Relaxed structures from a DFT study of Sb on Mg's site in MgO (Fm-3m)

They can include metastable forms, forms that only their symmetry keeps from distorting, and reference structures, such as a clean host or a free molecule. Many lattices were held, and may come from another functional.

A supercell with the defect (31 Mg, 32 O and 1 Sb atoms, charge +3), relaxed in r2SCAN:
64
Lattice="0 8.3859 0 -8.3859 0 0 0 0 8.3859" pbc="T T T"
O -6.396 0.001 0
Mg -4.195 0.001 0
O -1.992 0.001 0
Sb -0.001 0.001 0
O -0.001 1.992 0
O -4.194 2.068 0
Mg -6.221 2.167 0
Mg -2.168 2.167 0
O -6.319 4.194 0
Mg -4.194 4.194 0
O -2.068 4.194 0
Mg -0.001 4.193 0
Mg -6.221 6.22 0
Mg -2.168 6.22 0
O -4.194 6.319 0
O -0.001 6.396 0
O -0.001 0.001 1.991
O -4.194 0.001 2.068
O -6.31 2.078 2.077
Mg -4.194 2.112 2.111
O -2.078 2.078 2.077
Mg -6.276 4.194 2.111
O -4.194 4.194 2.083
Mg -2.112 4.194 2.111
O -0.001 4.193 2.068
O -6.31 6.31 2.077
Mg -4.194 6.276 2.111
O -2.078 6.31 2.077
Mg -6.221 0.001 2.167
Mg -2.168 0.001 2.166
Mg -0.001 2.167 2.167
Mg -0.001 6.22 2.166
O -6.319 0.001 4.193
Mg -4.194 0.001 4.193
O -2.068 0.001 4.193
Mg -0.001 0.001 4.194
Mg -6.276 2.112 4.193
O -4.194 2.084 4.193
Mg -2.112 2.112 4.193
O -0.001 2.068 4.193
O -6.303 4.194 4.193
Mg -4.194 4.194 4.193
O -2.084 4.194 4.193
Mg -0.001 4.194 4.193
Mg -6.276 6.276 4.193
O -4.194 6.304 4.193
Mg -2.112 6.276 4.193
O -0.001 6.319 4.193
Mg -6.221 0.001 6.22
Mg -2.168 0.001 6.22
Mg -0.001 2.167 6.22
Mg -0.001 6.22 6.22
O -4.194 0.001 6.318
O -6.309 2.078 6.309
Mg -4.194 2.112 6.275
O -2.078 2.078 6.309
Mg -6.276 4.194 6.275
O -4.194 4.194 6.302
Mg -2.112 4.194 6.275
O -0.001 4.193 6.318
O -6.31 6.309 6.309
Mg -4.194 6.276 6.275
O -2.078 6.31 6.309
O -0.001 0.001 6.395

A supercell with the defect (107 Mg, 108 O and 1 Sb atoms, charge +3), relaxed in r2SCAN:
216
Lattice="0 12.5789 0 -12.5789 0 0 0 0 12.5789" pbc="T T T"
O -10.591 0 0
Mg -8.304 0 0
O -6.29 0 0
Mg -4.276 0 0
O -1.989 0 0
Sb 0 0 0
O 0 1.989 0
O -8.391 2.078 0
Mg -6.29 2.111 0
O -4.188 2.078 0
Mg -10.404 2.176 0
Mg -2.176 2.175 0
O -10.501 4.188 0
Mg -8.367 4.212 0
O -6.29 4.19 0
Mg -4.212 4.212 0
O -2.078 4.188 0
Mg 0 4.275 0
Mg -10.468 6.29 0
O -8.39 6.29 0
Mg -6.29 6.29 0
O -4.189 6.29 0
Mg -2.111 6.29 0
O 0 6.289 0
Mg 0 8.304 0
O -10.502 8.391 0
Mg -8.367 8.367 0
O -6.29 8.39 0
Mg -4.212 8.367 0
O -2.078 8.391 0
Mg -10.404 10.403 0
Mg -2.176 10.404 0
O -8.391 10.501 0
Mg -6.29 10.468 0
O -4.188 10.501 0
O 0 10.591 0
O 0 0 1.988
O -8.391 0 2.078
Mg -6.29 0 2.111
O -4.188 0 2.078
O -10.505 2.074 2.074
Mg -8.368 2.109 2.108
O -6.29 2.093 2.093
Mg -4.211 2.109 2.109
O -2.074 2.074 2.074
Mg -10.471 4.211 2.108
O -8.393 4.187 2.09
Mg -6.29 4.199 2.103
O -4.187 4.187 2.09
Mg -2.108 4.211 2.109
O 0 4.188 2.078
O -10.487 6.29 2.092
Mg -8.38 6.29 2.103
O -6.29 6.29 2.094
Mg -4.199 6.29 2.103
O -2.093 6.29 2.093
Mg 0 6.29 2.111
Mg -10.471 8.368 2.108
O -8.393 8.393 2.089
Mg -6.29 8.38 2.103
O -4.187 8.393 2.09
Mg -2.108 8.368 2.108
O 0 8.391 2.078
O -10.505 10.505 2.074
Mg -8.369 10.471 2.108
O -6.29 10.487 2.092
Mg -4.211 10.471 2.108
O -2.074 10.505 2.074
Mg -10.404 0 2.175
Mg -2.176 0 2.175
Mg 0 2.176 2.175
Mg 0 10.404 2.175
O -10.501 0 4.188
Mg -8.368 0.001 4.212
O -6.29 0 4.189
Mg -4.212 0 4.212
O -2.078 0 4.188
Mg -10.471 2.109 4.211
O -8.393 2.09 4.187
Mg -6.29 2.103 4.199
O -4.187 2.09 4.187
Mg -2.108 2.109 4.211
O 0 2.078 4.188
O -10.49 4.187 4.187
Mg -8.381 4.198 4.198
O -6.29 4.19 4.19
Mg -4.198 4.198 4.198
O -2.09 4.187 4.187
Mg 0 4.212 4.212
Mg -10.476 6.29 4.199
O -8.389 6.29 4.19
Mg -6.29 6.29 4.197
O -4.19 6.29 4.19
Mg -2.103 6.29 4.199
O 0 6.29 4.189
O -10.49 8.392 4.187
Mg -8.381 8.381 4.198
O -6.29 8.389 4.19
Mg -4.198 8.381 4.198
O -2.09 8.393 4.187
Mg 0 8.367 4.212
Mg -10.471 10.471 4.21
O -8.393 10.49 4.187
Mg -6.29 10.477 4.199
O -4.187 10.49 4.187
Mg -2.108 10.471 4.211
O 0 10.501 4.188
Mg 0 0 4.275
Mg -10.468 0 6.289
O -8.39 0 6.289
Mg -6.29 0 6.289
O -4.189 0 6.289
Mg -2.111 0 6.289
O 0 0 6.289
O -10.487 2.093 6.289
Mg -8.38 2.103 6.29
O -6.29 2.094 6.29
Mg -4.199 2.103 6.29
O -2.093 2.093 6.29
Mg 0 2.111 6.29
Mg -10.476 4.199 6.29
O -8.389 4.19 6.29
Mg -6.29 4.197 6.29
O -4.19 4.19 6.29
Mg -2.103 4.199 6.29
O 0 4.189 6.29
O -10.485 6.29 6.289
Mg -8.382 6.29 6.289
O -6.29 6.29 6.289
Mg -4.197 6.29 6.289
O -2.094 6.29 6.289
Mg 0 6.29 6.289
Mg -10.476 8.38 6.289
O -8.389 8.389 6.289
Mg -6.29 8.382 6.289
O -4.19 8.389 6.289
Mg -2.103 8.38 6.289
O 0 8.39 6.289
O -10.487 10.487 6.289
Mg -8.38 10.476 6.289
O -6.29 10.485 6.289
Mg -4.199 10.476 6.289
O -2.093 10.487 6.289
Mg 0 10.468 6.289
Mg 0 0 8.304
O -10.501 0 8.391
Mg -8.367 0 8.367
O -6.29 0 8.39
Mg -4.212 0 8.367
O -2.078 0 8.391
Mg -10.471 2.108 8.368
O -8.393 2.09 8.392
Mg -6.29 2.103 8.38
O -4.187 2.09 8.392
Mg -2.108 2.108 8.368
O 0 2.078 8.391
O -10.49 4.187 8.392
Mg -8.381 4.198 8.381
O -6.29 4.19 8.389
Mg -4.198 4.198 8.381
O -2.09 4.187 8.392
Mg 0 4.212 8.367
Mg -10.476 6.29 8.38
O -8.389 6.29 8.389
Mg -6.29 6.29 8.382
O -4.19 6.29 8.389
Mg -2.103 6.29 8.38
O 0 6.29 8.39
O -10.49 8.392 8.392
Mg -8.381 8.381 8.381
O -6.29 8.389 8.389
Mg -4.198 8.381 8.381
O -2.09 8.392 8.392
Mg 0 8.367 8.367
Mg -10.471 10.471 8.368
O -8.393 10.49 8.392
Mg -6.29 10.476 8.38
O -4.187 10.49 8.392
Mg -2.108 10.471 8.368
O 0 10.501 8.391
Mg -10.404 0 10.403
Mg -2.176 0 10.403
Mg 0 2.175 10.403
Mg 0 10.403 10.403
O -8.391 0 10.501
Mg -6.29 0 10.468
O -4.188 0 10.501
O -10.505 2.074 10.505
Mg -8.368 2.108 10.471
O -6.29 2.093 10.487
Mg -4.211 2.108 10.471
O -2.074 2.074 10.505
Mg -10.471 4.211 10.471
O -8.392 4.187 10.489
Mg -6.29 4.199 10.476
O -4.187 4.187 10.489
Mg -2.108 4.211 10.471
O 0 4.188 10.501
O -10.487 6.29 10.486
Mg -8.38 6.29 10.476
O -6.29 6.29 10.485
Mg -4.199 6.289 10.476
O -2.093 6.29 10.486
Mg 0 6.289 10.468
Mg -10.471 8.368 10.471
O -8.393 8.392 10.489
Mg -6.29 8.38 10.476
O -4.187 8.392 10.489
Mg -2.108 8.368 10.47
O 0 8.391 10.501
O -10.505 10.505 10.505
Mg -8.369 10.471 10.471
O -6.29 10.487 10.486
Mg -4.211 10.471 10.47
O -2.074 10.505 10.505
O 0 0 10.59

A supercell with the defect (31 Mg, 32 O and 1 Sb atoms, charge +3), relaxed in HSE06 with r2SCAN's correction to the forces for the k-mesh:
64
Lattice="0 8.3936 0 -8.3936 0 0 0 0 8.3936" pbc="T T T"
O -6.414 0.001 0
Mg -4.198 0.001 0
O -1.982 0.001 0
Sb -0.001 0.001 0
O -0.001 1.982 0
O -4.198 2.069 0
Mg -6.227 2.168 0
Mg -2.168 2.168 0
O -6.327 4.197 0
Mg -4.198 4.198 0
O -2.069 4.197 0
Mg -0.001 4.197 0
Mg -6.228 6.227 0
Mg -2.168 6.227 0
O -4.198 6.327 0
O -0.001 6.414 0
O -0.001 0.001 1.981
O -4.198 0.001 2.068
O -6.315 2.08 2.079
Mg -4.198 2.114 2.113
O -2.08 2.08 2.079
Mg -6.282 4.197 2.113
O -4.198 4.198 2.085
Mg -2.114 4.198 2.113
O -0.001 4.197 2.068
O -6.315 6.315 2.079
Mg -4.198 6.282 2.113
O -2.08 6.315 2.079
Mg -6.228 0.001 2.167
Mg -2.168 0.001 2.167
Mg -0.001 2.167 2.167
Mg -0.001 6.227 2.167
O -6.327 0.001 4.197
Mg -4.198 0.001 4.197
O -2.069 0.001 4.197
Mg -0.001 0.001 4.197
Mg -6.282 2.114 4.197
O -4.198 2.086 4.197
Mg -2.114 2.114 4.197
O -0.001 2.069 4.197
O -6.31 4.198 4.197
Mg -4.198 4.198 4.197
O -2.086 4.198 4.197
Mg -0.001 4.198 4.197
Mg -6.282 6.282 4.197
O -4.198 6.31 4.197
Mg -2.114 6.282 4.197
O -0.001 6.327 4.197
Mg -6.227 0.001 6.227
Mg -2.168 0.001 6.227
Mg -0.001 2.168 6.227
Mg -0.001 6.227 6.227
O -4.198 0.001 6.326
O -6.315 2.08 6.315
Mg -4.198 2.114 6.281
O -2.08 2.08 6.314
Mg -6.282 4.197 6.281
O -4.198 4.198 6.309
Mg -2.114 4.197 6.281
O -0.001 4.197 6.326
O -6.315 6.315 6.314
Mg -4.198 6.282 6.281
O -2.08 6.315 6.314
O -0.001 0.001 6.413

A supercell with the defect (31 Mg, 32 O and 1 Sb atoms, charge +3), relaxed in PBEsol with r2SCAN's correction to the forces for the k-mesh:
64
Lattice="0 8.4158 0 -8.4158 0 0 0 0 8.4158" pbc="T T T"
O -6.415 0.001 0
Mg -4.209 0.001 0
O -2.002 0.001 0
Sb -0.001 0.001 0
O -0.001 2.002 0
O -4.209 2.075 0
Mg -6.244 2.173 0
Mg -2.174 2.173 0
O -6.343 4.208 0
Mg -4.209 4.209 0
O -2.075 4.208 0
Mg -0.001 4.208 0
Mg -6.244 6.243 0
Mg -2.174 6.243 0
O -4.209 6.343 0
O -0.001 6.415 0
O -0.001 0.001 2.001
O -4.209 0.001 2.074
O -6.332 2.085 2.084
Mg -4.209 2.119 2.118
O -2.085 2.085 2.084
Mg -6.299 4.209 2.118
O -4.209 4.209 2.09
Mg -2.119 4.208 2.118
O -0.001 4.208 2.074
O -6.333 6.332 2.084
Mg -4.209 6.299 2.118
O -2.085 6.332 2.084
Mg -6.244 0.001 2.173
Mg -2.174 0.001 2.173
Mg -0.001 2.173 2.173
Mg -0.001 6.243 2.173
O -6.343 0.001 4.208
Mg -4.209 0.001 4.208
O -2.075 0.001 4.208
Mg -0.001 0.001 4.208
Mg -6.299 2.119 4.208
O -4.209 2.092 4.208
Mg -2.119 2.119 4.208
O -0.001 2.075 4.208
O -6.326 4.209 4.208
Mg -4.209 4.209 4.208
O -2.092 4.209 4.208
Mg -0.001 4.209 4.208
Mg -6.299 6.299 4.208
O -4.209 6.326 4.208
Mg -2.119 6.299 4.208
O -0.001 6.343 4.208
Mg -6.244 0.001 6.243
Mg -2.174 0.001 6.243
Mg -0.001 2.173 6.243
Mg -0.001 6.243 6.243
O -4.209 0.001 6.342
O -6.332 2.085 6.331
Mg -4.209 2.119 6.297
O -2.085 2.085 6.331
Mg -6.299 4.209 6.297
O -4.209 4.209 6.325
Mg -2.119 4.209 6.298
O -0.001 4.208 6.342
O -6.332 6.332 6.331
Mg -4.209 6.299 6.298
O -2.085 6.332 6.332
O -0.001 0.001 6.414
